Relaxed structures: TaNO

Films of TaNO with (001) faces were cut to different thicknesses. Each has the bulk's composition, and bare surfaces. The in-plane lattice was held at the bulk's, and all atoms relaxed.

TaNO (C2/m), relaxed in PBEsol (VASP):
{"group": "C2/m", "cell": {"a": 13.055, "b": 3.866, "c": 6.698, "beta": 107.63}, "sites": [["N", "4i", 0.0543, 0.5, 0.8622], ["N", "4i", 0.2411, 0, 0.8527], ["O", "4i", 0.1351, 0, 0.209], ["O", "4i", 0.1413, 0.5, 0.5058], ["Ta", "4i", 0.1025, 0.5, 0.205], ["Ta", "4i", 0.1897, 0.5, 0.8053]]}

The (001) surface of TaNO (C2/m), 6.4 Å film, relaxed in PBEsol (VASP):
12
Lattice="3.8662 0 0 -1.9331 6.5277 0 0 0 17.6249" pbc="T T F"
N 1.933 2.989 6.454
N 0 5.546 6.468
O 0 1.235 6.793
Ta 0 3.687 6.815
Ta 1.933 0.883 7.04
O 0 3.679 8.717
O 1.933 0.819 8.908
Ta 0 3.616 10.585
Ta 1.933 0.811 10.81
O 1.933 3.263 10.832
N 0 1.509 11.171
N 0 5.48 11.157

The (001) surface of TaNO (C2/m), 12.8 Å film, relaxed in PBEsol (VASP):
24
Lattice="3.8662 0 0 -1.9331 6.5277 0 0 0 24.009" pbc="T T F"
N 1.933 2.996 6.471
N 0 5.541 6.46
O 0 1.243 6.766
Ta 0 3.689 6.848
Ta 1.933 0.886 7.003
O 0 3.711 8.752
O 1.933 0.811 8.872
O 1.933 3.163 10.663
Ta 0 3.586 10.657
Ta 1.933 0.832 10.794
N 0 1.419 11.06
N 0 5.484 11.139
N 1.933 1.05 12.949
N 0 3.514 12.87
Ta 0 1.638 13.215
O 1.933 5.834 13.346
Ta 0 5.411 13.352
O 0 1.658 15.137
O 0 5.286 15.257
Ta 0 1.584 17.006
O 1.933 1.226 17.243
Ta 0 5.308 17.161
N 0 3.456 17.549
N 1.933 6.001 17.538

The (001) surface of TaNO (C2/m), 19.2 Å film, relaxed in PBEsol (VASP):
36
Lattice="3.8662 0 0 -1.9331 6.5277 0 0 0 30.393" pbc="T T F"
N 1.933 3.001 6.469
N 0 5.545 6.462
O 0 1.247 6.762
Ta 0 3.693 6.846
Ta 1.933 0.891 7.002
O 0 3.709 8.751
O 1.933 0.822 8.87
O 1.933 3.168 10.664
Ta 0 3.579 10.654
Ta 1.933 0.844 10.794
N 0 1.427 11.058
N 0 5.487 11.13
N 1.933 1.058 12.944
N 0 3.511 12.874
Ta 0 1.635 13.251
Ta 0 5.411 13.308
O 1.933 5.84 13.34
O 0 1.661 15.159
O 0 5.307 15.234
O 1.933 1.128 17.053
Ta 0 1.557 17.085
Ta 0 5.333 17.142
N 1.933 5.91 17.449
N 0 3.457 17.519
N 0 1.481 19.263
N 0 5.541 19.335
Ta 1.933 6.124 19.599
Ta 0 3.389 19.739
O 1.933 3.8 19.729
O 1.933 6.146 21.523
O 0 3.259 21.642
Ta 1.933 6.077 23.391
Ta 0 3.275 23.547
O 0 5.721 23.631
N 0 1.423 23.931
N 1.933 3.967 23.924
